Relaxed structures: CrS2

Shear strain was applied to CrS2 between [11-20] and [0001]. The strain is the decrease of the right angle between them, in hundredths of a radian. Only the atoms relaxed in the strained cells.

CrS2 (P63/mmc), relaxed in HSE06+D3 (VASP):
{"group": "P6_3/mmc", "cell": {"a": 2.978, "c": 12.524}, "sites": [["Cr", "2b", 0, 0, 0.25], ["S", "4f", "1/3", "2/3", 0.1345]]}

CrS2 (P63/mmc), relaxed in LDA (VASP):
{"group": "P6_3/mmc", "cell": {"a": 2.981, "c": 12.113}, "sites": [["Cr", "2b", 0, 0, 0.25], ["S", "4f", "1/3", "2/3", 0.1296]]}

CrS2 (P63/mmc), +1.8% shear strain between [11-20] and [0001], relaxed in HSE06+D3 (VASP):
{"group": "C2/c", "cell": {"a": 2.978, "b": 5.159, "c": 12.532, "beta": 91.03}, "sites": [["Cr", "4e", 0, 0.001, 0.75], ["S", "8f", 0.0086, 0.3343, 0.8654]]}

CrS2 (P63/mmc), +1.8% shear strain between [11-20] and [0001], relaxed in rVV10 (our DFT code):
{"group": "C2/c", "cell": {"a": 3.082, "b": 5.338, "c": 12.261, "beta": 91.03}, "sites": [["Cr", "4e", 0, 0.0012, 0.75], ["S", "8f", 0.0084, 0.3345, 0.8705]]}

CrS2 (P63/mmc), +1.8% shear strain between [11-20] and [0001], relaxed in r2SCAN+D3(BJ) (our DFT code):
{"group": "C2/c", "cell": {"a": 3.032, "b": 5.251, "c": 12.251, "beta": 91.03}, "sites": [["Cr", "4e", 0, 0.0012, 0.75], ["S", "8f", 0.0084, 0.3345, 0.8687]]}

CrS2 (P63/mmc), +1.8% shear strain between [11-20] and [0001], relaxed in LDA (VASP):
{"group": "C2/c", "cell": {"a": 2.981, "b": 5.162, "c": 12.114, "beta": 91.03}, "sites": [["Cr", "4e", 0, 0.0015, 0.75], ["S", "8f", 0.0086, 0.3349, 0.8704]]}

CrS2 (P63/mmc), +3.6% shear strain between [11-20] and [0001], relaxed in HSE06+D3 (VASP):
{"group": "C2/c", "cell": {"a": 2.979, "b": 5.159, "c": 12.534, "beta": 92.07}, "sites": [["Cr", "4e", 0, 0.0053, 0.75], ["S", "8f", 0.0173, 0.3387, 0.8655]]}

CrS2 (P63/mmc), +3.6% shear strain between [11-20] and [0001], relaxed in rVV10 (our DFT code):
{"group": "C2/c", "cell": {"a": 3.083, "b": 5.338, "c": 12.262, "beta": 92.06}, "sites": [["Cr", "4e", 0, 0.0052, 0.75], ["S", "8f", 0.0168, 0.3386, 0.8705]]}

CrS2 (P63/mmc), +3.6% shear strain between [11-20] and [0001], relaxed in r2SCAN+D3(BJ) (our DFT code):
{"group": "C2/c", "cell": {"a": 3.032, "b": 5.251, "c": 12.252, "beta": 92.06}, "sites": [["Cr", "4e", 0, 0.0053, 0.75], ["S", "8f", 0.0168, 0.3387, 0.8687]]}

CrS2 (P63/mmc), +3.6% shear strain between [11-20] and [0001], relaxed in LDA (VASP):
{"group": "C2/c", "cell": {"a": 2.981, "b": 5.162, "c": 12.115, "beta": 92.06}, "sites": [["Cr", "4e", 0, 0.0064, 0.75], ["S", "8f", 0.0173, 0.3397, 0.8704]]}

CrS2 (P63/mmc), +5.4% shear strain between [11-20] and [0001], relaxed in HSE06+D3 (VASP):
{"group": "C2/c", "cell": {"a": 2.98, "b": 5.159, "c": 12.536, "beta": 93.1}, "sites": [["Cr", "4e", 0, 0.0131, 0.75], ["S", "8f", 0.026, 0.3464, 0.8655]]}

CrS2 (P63/mmc), +5.4% shear strain between [11-20] and [0001], relaxed in rVV10 (our DFT code):
{"group": "C2/c", "cell": {"a": 3.083, "b": 5.338, "c": 12.265, "beta": 93.09}, "sites": [["Cr", "4e", 0, 0.0122, 0.75], ["S", "8f", 0.0253, 0.3455, 0.8705]]}

CrS2 (P63/mmc), +5.4% shear strain between [11-20] and [0001], relaxed in r2SCAN+D3(BJ) (our DFT code):
{"group": "C2/c", "cell": {"a": 3.033, "b": 5.251, "c": 12.255, "beta": 93.09}, "sites": [["Cr", "4e", 0, 0.0124, 0.75], ["S", "8f", 0.0254, 0.3457, 0.8688]]}

CrS2 (P63/mmc), +5.4% shear strain between [11-20] and [0001], relaxed in LDA (VASP):
{"group": "C2/c", "cell": {"a": 2.982, "b": 5.162, "c": 12.117, "beta": 93.09}, "sites": [["Cr", "4e", 0, 0.0139, 0.75], ["S", "8f", 0.0261, 0.3472, 0.8705]]}
